Crystal record: Fe2Co5 (C2/m)

The starting structure is that of Co (Fm-3m), with 2/7 of the Co replaced by Fe in one ordered arrangement.

Structure relaxed by PBEsol in the program Quantum ESPRESSO. Relaxed separately: the machine-learned potential PET-OMat-S.

Computing times, on virtual CPUs of a shared server
Method | k-points | One run
PBEsol (Quantum ESPRESSO) | 16×16×5 | 10 min on 16 CPUs
PET-OMat-S | n/a | under 1 s on 1 CPU
One run is the wall time to compute the 7-atom cell from scratch, at fixed geometry with those k-points, plus any analysis of its bands, orbitals and charges, which differs between methods.

The density of states is a broadened average over interpolated bands, and can be 20% or more from the value at the Fermi level itself. Bulk Fe2Co5 was computed with parallel spins. At its relaxed geometry under PBEsol, one antiparallel start ends about 105 meV per magnetic atom higher, and no other order was tried.

The crystal is monoclinic (C2/m). Its primitive cell in JSON:
{"lattice_angstrom": [[4.0795, -1.2344, -0.0077], [4.0795, 1.2344, -0.0077], [-0.7558, 0.0, 7.4214]], "species": ["Fe", "Fe", "Co", "Co", "Co", "Co", "Co"], "fractional": [[0.2152, 0.2152, 0.8525], [0.7848, 0.7848, 0.1475], [0.9318, 0.9318, 0.7111], [0.5, 0.5, 0.0], [0.0682, 0.0682, 0.2889], [0.3569, 0.3569, 0.433], [0.6431, 0.6431, 0.567]]}

Formation energy (eV/atom): PBEsol gives 0.037, PET-OMat-S gives 0.029
Spin moment per atom (μB): PBEsol gives 1.88
Volume per atom (Å³): PBEsol gives 10.68, PET-OMat-S gives 11.12
Bulk modulus (GPa): PET-OMat-S gives 175
Density of states at E_F (states/eV per atom): PBEsol gives 0.95

It has no band gap in PBEsol, and the states at the Fermi level are mainly Co d and Fe d.

At 0 K, PET-OMat-S finds no imaginary vibration in a supercell of 28 atoms. In PBEsol it is unstable against its elements.